Relaxed structures: MgZrGa2

In MgZrGa2, one Ga atom in 16 was replaced by Si or Zn. All runs used one cell of 32 atoms, in which the atoms and the lattice relaxed.

MgZrGa2 (P4/mmm), relaxed in r2SCAN+SOC:
{"group": "P4/mmm", "cell": {"a": 4.224, "c": 3.995}, "sites": [["Ga", "2e", 0, 0.5, 0.5], ["Mg", "1a", 0, 0, 0], ["Zr", "1c", 0.5, 0.5, 0]]}

MgZrGa2 (P4/mmm), relaxed in HSE06:
{"group": "P4/mmm", "cell": {"a": 4.224, "c": 4.01}, "sites": [["Ga", "2e", 0, 0.5, 0.5], ["Mg", "1a", 0, 0, 0], ["Zr", "1c", 0.5, 0.5, 0]]}

MgZrGa2 (P4/mmm), relaxed in HSE12s:
{"group": "P4/mmm", "cell": {"a": 4.226, "c": 4.014}, "sites": [["Ga", "2e", 0, 0.5, 0.5], ["Mg", "1a", 0, 0, 0], ["Zr", "1c", 0.5, 0.5, 0]]}

Si substituting for Ga in MgZrGa2 (P4/mmm), 1 in 16, relaxed in r2SCAN:
{"group": "Immm", "cell": {"a": 8.441, "b": 8.478, "c": 15.906}, "sites": [["Ga", "2a", 0, 0, 0], ["Ga", "2b", 0, 0.5, 0.5], ["Ga", "2c", 0, 0, 0.5], ["Ga", "4i", 0, 0, 0.2508], ["Ga", "4j", 0, 0.5, 0.2499], ["Ga", "8k", 0.25, 0.25, 0.25], ["Ga", "8n", 0.2489, 0.253, 0.5], ["Mg", "8l", 0, 0.2478, 0.1248], ["Mg", "8l", 0, 0.2484, 0.3746], ["Si", "2d", 0, 0.5, 0], ["Zr", "8m", 0.2445, 0.5, 0.1226], ["Zr", "8m", 0.2493, 0.5, 0.3747]]}

Si substituting for Ga in MgZrGa2 (P4/mmm), 1 in 16, relaxed in PBEsol:
{"group": "Immm", "cell": {"a": 8.388, "b": 8.429, "c": 15.798}, "sites": [["Ga", "2a", 0, 0, 0], ["Ga", "2b", 0, 0.5, 0.5], ["Ga", "2c", 0, 0, 0.5], ["Ga", "4i", 0, 0, 0.2509], ["Ga", "4j", 0, 0.5, 0.25], ["Ga", "8k", 0.25, 0.25, 0.25], ["Ga", "8n", 0.2495, 0.2528, 0.5], ["Mg", "8l", 0, 0.2478, 0.1249], ["Mg", "8l", 0, 0.2484, 0.3748], ["Si", "2d", 0, 0.5, 0], ["Zr", "8m", 0.2443, 0.5, 0.1226], ["Zr", "8m", 0.2493, 0.5, 0.3747]]}

Si substituting for Ga in MgZrGa2 (P4/mmm), 1 in 16, relaxed in r2SCAN+SOC:
{"group": "Immm", "cell": {"a": 8.439, "b": 8.478, "c": 15.904}, "sites": [["Ga", "2a", 0, 0, 0], ["Ga", "2b", 0, 0.5, 0.5], ["Ga", "2c", 0, 0, 0.5], ["Ga", "4i", 0, 0, 0.2508], ["Ga", "4j", 0, 0.5, 0.25], ["Ga", "8k", 0.25, 0.25, 0.25], ["Ga", "8n", 0.2489, 0.2529, 0.5], ["Mg", "8l", 0, 0.248, 0.1248], ["Mg", "8l", 0, 0.2487, 0.3746], ["Si", "2d", 0, 0.5, 0], ["Zr", "8m", 0.2449, 0.5, 0.1227], ["Zr", "8m", 0.2497, 0.5, 0.3747]]}

Si substituting for Ga in MgZrGa2 (P4/mmm), 1 in 16, relaxed in HSE06:
{"group": "Immm", "cell": {"a": 8.43, "b": 8.472, "c": 15.964}, "sites": [["Ga", "2a", 0, 0, 0], ["Ga", "2b", 0, 0.5, 0.5], ["Ga", "2c", 0, 0, 0.5], ["Ga", "4i", 0, 0, 0.2507], ["Ga", "4j", 0, 0.5, 0.2499], ["Ga", "8k", 0.25, 0.25, 0.25], ["Ga", "8n", 0.249, 0.253, 0.5], ["Mg", "8l", 0, 0.248, 0.1247], ["Mg", "8l", 0, 0.2486, 0.3746], ["Si", "2d", 0, 0.5, 0], ["Zr", "8m", 0.2444, 0.5, 0.1224], ["Zr", "8m", 0.2495, 0.5, 0.3747]]}

Zn substituting for Ga in MgZrGa2 (P4/mmm), 1 in 16, relaxed in r2SCAN:
{"group": "Immm", "cell": {"a": 8.424, "b": 8.456, "c": 16.005}, "sites": [["Ga", "2a", 0, 0, 0], ["Ga", "2c", 0, 0, 0.5], ["Ga", "2d", 0, 0.5, 0], ["Ga", "4i", 0, 0, 0.2493], ["Ga", "4j", 0, 0.5, 0.2503], ["Ga", "8k", 0.25, 0.25, 0.25], ["Ga", "8n", 0.2463, 0.2527, 0.5], ["Mg", "8m", 0.247, 0.5, 0.3761], ["Mg", "8m", 0.2489, 0.5, 0.1245], ["Zn", "2b", 0, 0.5, 0.5], ["Zr", "8l", 0, 0.2468, 0.3739], ["Zr", "8l", 0, 0.2493, 0.1247]]}

Zn substituting for Ga in MgZrGa2 (P4/mmm), 1 in 16, relaxed in PBEsol:
{"group": "Immm", "cell": {"a": 8.373, "b": 8.409, "c": 15.884}, "sites": [["Ga", "2b", 0, 0.5, 0.5], ["Ga", "2c", 0, 0, 0.5], ["Ga", "2d", 0, 0.5, 0], ["Ga", "4i", 0, 0, 0.2497], ["Ga", "4j", 0, 0.5, 0.2507], ["Ga", "8k", 0.25, 0.25, 0.25], ["Ga", "8n", 0.2464, 0.2475, 0], ["Mg", "8m", 0.2469, 0, 0.1238], ["Mg", "8m", 0.249, 0, 0.3754], ["Zn", "2a", 0, 0, 0], ["Zr", "8l", 0, 0.2507, 0.3753], ["Zr", "8l", 0, 0.2532, 0.1261]]}

Zn substituting for Ga in MgZrGa2 (P4/mmm), 1 in 16, relaxed in r2SCAN+SOC:
{"group": "Immm", "cell": {"a": 8.424, "b": 8.454, "c": 16.004}, "sites": [["Ga", "2b", 0, 0.5, 0.5], ["Ga", "2c", 0, 0, 0.5], ["Ga", "2d", 0, 0.5, 0], ["Ga", "4i", 0, 0, 0.2497], ["Ga", "4j", 0, 0.5, 0.2507], ["Ga", "8k", 0.25, 0.25, 0.25], ["Ga", "8n", 0.2463, 0.2473, 0], ["Mg", "8m", 0.247, 0, 0.1239], ["Mg", "8m", 0.249, 0, 0.3755], ["Zn", "2a", 0, 0, 0], ["Zr", "8l", 0, 0.2506, 0.3753], ["Zr", "8l", 0, 0.2532, 0.1261]]}

Zn substituting for Ga in MgZrGa2 (P4/mmm), 1 in 16, relaxed in HSE06:
{"group": "Immm", "cell": {"a": 8.425, "b": 8.458, "c": 16.064}, "sites": [["Ga", "2b", 0, 0.5, 0.5], ["Ga", "2c", 0, 0, 0.5], ["Ga", "2d", 0, 0.5, 0], ["Ga", "4i", 0, 0, 0.2497], ["Ga", "4j", 0, 0.5, 0.2507], ["Ga", "8k", 0.25, 0.25, 0.25], ["Ga", "8n", 0.2465, 0.2476, 0], ["Mg", "8m", 0.2471, 0, 0.124], ["Mg", "8m", 0.2489, 0, 0.3754], ["Zn", "2a", 0, 0, 0], ["Zr", "8l", 0, 0.2506, 0.3753], ["Zr", "8l", 0, 0.2535, 0.1263]]}

Zn substituting for Ga in MgZrGa2 (P4/mmm), 1 in 16, relaxed in HSE12s:
{"group": "Immm", "cell": {"a": 8.43, "b": 8.465, "c": 16.082}, "sites": [["Ga", "2b", 0, 0.5, 0.5], ["Ga", "2c", 0, 0, 0.5], ["Ga", "2d", 0, 0.5, 0], ["Ga", "4i", 0, 0, 0.2496], ["Ga", "4j", 0, 0.5, 0.2507], ["Ga", "8k", 0.25, 0.25, 0.25], ["Ga", "8n", 0.2466, 0.2477, 0], ["Mg", "8m", 0.2472, 0, 0.124], ["Mg", "8m", 0.2488, 0, 0.3754], ["Zn", "2a", 0, 0, 0], ["Zr", "8l", 0, 0.2506, 0.3753], ["Zr", "8l", 0, 0.2536, 0.1263]]}
